Computed properties of Na3TaSSe3 (R3m)

This crystal was modelled from Li3TaSSe3 (R3m) by replacing Li by Na.

Method
The geometry is from r2SCAN (our DFT code, 500 eV cutoff) under symmetry constraints. Single-point runs followed with the hybrid HSE06 (our DFT code). Values from PBEsol (our DFT code) follow a separate relaxation.

Computing times, on virtual CPUs of a shared AMD EPYC server
Method | k-points | One run
r2SCAN (our DFT code) | 4×4×4 | 61 s on 1 CPU
PBEsol (our DFT code) | 4×4×4 | 36 s on 1 CPU
SCAN (GPAW) | 4×4×4 | not given
sX-LDA (VASP) | 2×2×2 | not given
HSE06 (our DFT code) | 2×2×2 | 44 s on 1 CPU
HSE06+BSE (VASP) | 4×4×4 | not given
One run is the wall time to compute the 8-atom cell from scratch, at fixed geometry with those k-points, plus any analysis of its bands, orbitals and charges, which differs between methods. The time of a method with +BSE in its name includes its semilocal bands and screening, but not the run whose gap it borrows.

The formation energy's elemental references include the S8 molecule.

Structure
The crystal is trigonal (R3m). Its primitive cell in POSCAR format:
Na3TaSSe3
1.0
4.9282 2.8453 4.1886
-4.9282 2.8453 4.1886
0 -5.6906 4.1886
Na S Se Ta
3 1 3 1
Direct
0.1665 0.6728 0.1665
0.1665 0.1665 0.6728
0.6728 0.1665 0.1665
0.9888 0.9888 0.9888
0.3657 0.9655 0.3657
0.3657 0.3657 0.9655
0.9655 0.3657 0.3657
0.1696 0.1696 0.1696

Stability
At 0 K, r2SCAN finds no imaginary vibration at the zone centre, though the machine-learned potential PET-OMAD-S+D3(BJ) finds almost no stiffness against one strain.

Properties
Property | r2SCAN | HSE06 | PBEsol
Band gap (eV) | 3.13 | 3.71 | 2.79
Formation energy (eV/atom) | −1.178 | n/a | −0.943
Volume per atom (Å³) | 44.05 | n/a | 43.67
Mean static permittivity | 3.2 | n/a | 3.3
Bulk modulus (GPa) | n/a | n/a | 8

In r2SCAN the gap is indirect; the valence edge is mainly Se p; the conduction edge is mainly Ta d. The machine-learned potential PET-OMAD-S+D3(BJ) disagrees on the volume per atom, giving 40.03 Å³. Excitons were added by the Bethe-Salpeter equation (HSE06+BSE, in VASP), on PBEsol bands moved rigidly to the gap of HSE06. In tests, such excitons' binding energies lay up to 35% above those of published calculations. The ions are held still. In a polar crystal their screening weakens the real binding, at times severalfold if it is well under 1 eV. HSE06's gap is often 1 to 3 eV too narrow in a wide-gap crystal, and about 1 eV in a thin film, which puts the excitons too low by as much, and an index up to 15% too high. In HSE06+BSE, the lowest direct exciton's binding energy is 2.35 eV and the lowest bright exciton's energy is 1.85 eV. The binding energy counts from the smallest direct gap, and that exciton is dark or weak.